Computed properties of TaSbSe5 (Pm)

This crystal was built from TaNbO5 (Pm; itself made from Ta2O5 by substitution) by replacing O by Se, then replacing Nb by Sb.

The geometry is from PBE (GPAW, 550 eV cutoff) under symmetry constraints.

Computing times, on virtual CPUs of a shared server
Method | k-points | One run
PBE (GPAW) | 8×8×5 | 3.3 min on 8 CPUs
TPSS (VASP) | 8×8×5 | not given
HSE06 (VASP) | 4×4×3 | not given
One run is the wall time to compute the 7-atom cell from scratch, at fixed geometry with those k-points, plus any analysis of its bands, orbitals and charges, which differs between methods.

An atom moved by 1.8 Å as the cell relaxed, so its bonds may not be those that it was built with. The cell's proportions changed by 114% as it relaxed. A machine-learned potential finds that this structure, once disturbed, distorts and gains at least 32 meV per atom.

The crystal is monoclinic (Pm). Its primitive cell in JSON:
{"lattice_angstrom": [[6.7844, 0.0, 1.6719], [0.0, 3.9213, 0.0], [-0.8604, 0.0, 9.9673]], "species": ["Se", "Se", "Se", "Se", "Se", "Sb", "Ta"], "fractional": [[0.8282, 0.5, 0.6989], [0.3641, 0.5, 0.3334], [0.2674, 0.0, 0.8704], [0.6903, 0.0, 0.0252], [0.3801, 0.0, 0.628], [0.3429, 0.0, 0.16], [0.627, 0.0, 0.7842]]}

Ta has 5 Se at 2.49 to 2.53 Å; Sb has 4 Se at 2.59 to 3.02 Å.

Method | Formation energy (eV/atom) | Volume per atom (Å³)
PBE | −0.280 | 38.69

It has no band gap in PBE. Local-orbital PBEsol in the program SIESTA disagrees on the volume per atom, giving 33.01 Å³. The machine-learned potential PET-OMat-S has no result, as it relaxes the parent to another structure.

At 0 K, local-orbital PBEsol in the program SIESTA finds it unstable, with imaginary vibration at the zone centre (down to 40i cm⁻¹).